Relaxed structures: Fe5Co2Ni

Biaxial strain was applied to Fe5Co2Ni in the (0001) plane. Positive strain is tensile. The atoms and the rest of the lattice relaxed, so that the only stress is the imposed one.

Fe5Co2Ni (R3m), spin-polarized, relaxed in PBEsol:
{"group": "R3m", "cell": {"a": 3.96, "c": 19.424}, "sites": [["Co", "3a", 0, 0, 0.6243], ["Co", "3a", 0, 0, 0.9993], ["Fe", "3a", 0, 0, 0.2512], ["Fe", "3a", 0, 0, 0.3753], ["Fe", "3a", 0, 0, 0.5008], ["Fe", "3a", 0, 0, 0.748], ["Fe", "3a", 0, 0, 0.8749], ["Ni", "3a", 0, 0, 0.1262]]}

Fe5Co2Ni (R3m), +1.2% biaxial strain in the (0001) plane, spin-polarized, relaxed in r2SCAN:
{"group": "R3m", "cell": {"a": 4.061, "c": 19.586}, "sites": [["Co", "3a", 0, 0, 0.6255], ["Co", "3a", 0, 0, 0.9985], ["Fe", "3a", 0, 0, 0.2503], ["Fe", "3a", 0, 0, 0.3744], ["Fe", "3a", 0, 0, 0.5009], ["Fe", "3a", 0, 0, 0.7492], ["Fe", "3a", 0, 0, 0.876], ["Ni", "3a", 0, 0, 0.1252]]}

Fe5Co2Ni (R3m), +1.2% biaxial strain in the (0001) plane, spin-polarized, relaxed in PBEsol:
{"group": "R3m", "cell": {"a": 4.008, "c": 19.302}, "sites": [["Co", "3a", 0, 0, 0.6245], ["Co", "3a", 0, 0, 0.9991], ["Fe", "3a", 0, 0, 0.2511], ["Fe", "3a", 0, 0, 0.3752], ["Fe", "3a", 0, 0, 0.5008], ["Fe", "3a", 0, 0, 0.7483], ["Fe", "3a", 0, 0, 0.875], ["Ni", "3a", 0, 0, 0.1261]]}

Fe5Co2Ni (R3m), +2.4% biaxial strain in the (0001) plane, spin-polarized, relaxed in r2SCAN:
{"group": "R3m", "cell": {"a": 4.11, "c": 19.48}, "sites": [["Co", "3a", 0, 0, 0.0015], ["Co", "3a", 0, 0, 0.3745], ["Fe", "3a", 0, 0, 0.1239], ["Fe", "3a", 0, 0, 0.2507], ["Fe", "3a", 0, 0, 0.4991], ["Fe", "3a", 0, 0, 0.6256], ["Fe", "3a", 0, 0, 0.7499], ["Ni", "3a", 0, 0, 0.8749]]}

Fe5Co2Ni (R3m), +2.4% biaxial strain in the (0001) plane, spin-polarized, relaxed in PBEsol:
{"group": "R3m", "cell": {"a": 4.055, "c": 19.191}, "sites": [["Co", "3a", 0, 0, 0.001], ["Co", "3a", 0, 0, 0.3754], ["Fe", "3a", 0, 0, 0.1248], ["Fe", "3a", 0, 0, 0.2515], ["Fe", "3a", 0, 0, 0.4993], ["Fe", "3a", 0, 0, 0.6249], ["Fe", "3a", 0, 0, 0.7491], ["Ni", "3a", 0, 0, 0.874]]}

Fe5Co2Ni (R3m), +3.6% biaxial strain in the (0001) plane, spin-polarized, relaxed in r2SCAN:
{"group": "R3m", "cell": {"a": 4.158, "c": 19.389}, "sites": [["Co", "3a", 0, 0, 0.0015], ["Co", "3a", 0, 0, 0.3744], ["Fe", "3a", 0, 0, 0.1238], ["Fe", "3a", 0, 0, 0.2506], ["Fe", "3a", 0, 0, 0.4991], ["Fe", "3a", 0, 0, 0.6256], ["Fe", "3a", 0, 0, 0.7501], ["Ni", "3a", 0, 0, 0.8749]]}

Fe5Co2Ni (R3m), +3.6% biaxial strain in the (0001) plane, spin-polarized, relaxed in PBEsol:
{"group": "R3m", "cell": {"a": 4.103, "c": 19.09}, "sites": [["Co", "3a", 0, 0, 0.0011], ["Co", "3a", 0, 0, 0.3753], ["Fe", "3a", 0, 0, 0.1246], ["Fe", "3a", 0, 0, 0.2513], ["Fe", "3a", 0, 0, 0.4993], ["Fe", "3a", 0, 0, 0.625], ["Fe", "3a", 0, 0, 0.7492], ["Ni", "3a", 0, 0, 0.8741]]}

Fe5Co2Ni (R3m), +3.6% biaxial strain in the (0001) plane, other dimensions held, spin-polarized, relaxed in r2SCAN:
{"group": "R3m", "cell": {"a": 4.158, "c": 19.711}, "sites": [["Co", "3a", 0, 0, 0.0016], ["Co", "3a", 0, 0, 0.3744], ["Fe", "3a", 0, 0, 0.1237], ["Fe", "3a", 0, 0, 0.2507], ["Fe", "3a", 0, 0, 0.499], ["Fe", "3a", 0, 0, 0.6258], ["Fe", "3a", 0, 0, 0.7499], ["Ni", "3a", 0, 0, 0.8749]]}

Fe5Co2Ni (R3m), +3.6% biaxial strain in the (0001) plane, other dimensions held, spin-polarized, relaxed in PBEsol:
{"group": "R3m", "cell": {"a": 4.103, "c": 19.424}, "sites": [["Co", "3a", 0, 0, 0.0012], ["Co", "3a", 0, 0, 0.3753], ["Fe", "3a", 0, 0, 0.1246], ["Fe", "3a", 0, 0, 0.2514], ["Fe", "3a", 0, 0, 0.4992], ["Fe", "3a", 0, 0, 0.625], ["Fe", "3a", 0, 0, 0.7491], ["Ni", "3a", 0, 0, 0.8741]]}
